NiAgPd3Al (P-6m2)

This crystal was built from NiAuCu3In (P-6m2; itself made from Cu2In by substitution) by replacing Cu by Pd, then replacing In by Al, then replacing Au by Ag.

The geometry is from PBEsol (VASP, 450 eV cutoff) under symmetry constraints. Single-point runs followed with the hybrid HSE06 (VASP). Values from the machine-learned potential PET-OMat-S follow a separate relaxation.

Computing times, on virtual CPUs of a shared Intel Xeon server
Method | k-points | One run
PBEsol (VASP) | 9×9×7 | not given
r2SCAN (GPAW) | 9×9×7 | 2.5 min on 8 CPUs
TASK (VASP) | 9×9×7 | not given
HSE06 (VASP) | 8×8×6 | not given
PET-OMat-S | n/a | under 1 s on 1 CPU
One run is the wall time to compute the 6-atom cell from scratch, at fixed geometry with those k-points, plus any analysis of its bands, orbitals and charges, which differs between methods. HSE06 (VASP) takes its exact exchange from every second k-point along each axis.

A machine-learned potential finds that this structure, once disturbed, distorts and gains at least 68 meV per atom. The properties listed below are for a state with no moment on Ni. HSE06 tends to make a metal's bands too wide and its moments too large, so a GGA is often nearer to measurement. The density of states is a broadened average over interpolated bands, and can be 20% or more from the value at the Fermi level itself.

data_NiAgPd3Al
_symmetry_space_group_name_H-M 'P-6m2'
_symmetry_Int_Tables_number 187
_cell_length_a 4.342
_cell_length_b 4.342
_cell_length_c 5.234
_cell_angle_alpha 90
_cell_angle_beta 90
_cell_angle_gamma 120
loop_
_atom_site_label
_atom_site_fract_x
_atom_site_fract_y
_atom_site_fract_z
Ni1 0.6667 0.3333 0
Pd1 0 0 0.245
Pd2 0.3333 0.6667 0.5
Al1 0.3333 0.6667 0
Ag1 0.6667 0.3333 0.5

At 0 K, PET-OMat-S finds it unstable, with imaginary vibration at the zone centre (down to 72i cm⁻¹).

Property | Method and value
Formation energy (eV/atom) | PBEsol gives −0.236, PET-OMat-S gives −0.238
Volume per atom (Å³) | PBEsol gives 14.24, PET-OMat-S gives 14.88
Bulk modulus (GPa) | PET-OMat-S gives 149
Density of states at E_F (states/eV per atom) | PBEsol gives 0.48, HSE06 gives 0.25

It has no band gap in PBEsol, and the states at the Fermi level are mainly Pd d and Ni d. It has none in HSE06 either. With 12×12×9 k-points in place of 9×9×7, PBEsol gives a density of states at E_F of 0.52 states/eV per atom. RPA@r2SCAN in the program VASP has no result, as it didn't converge within the allowed steps.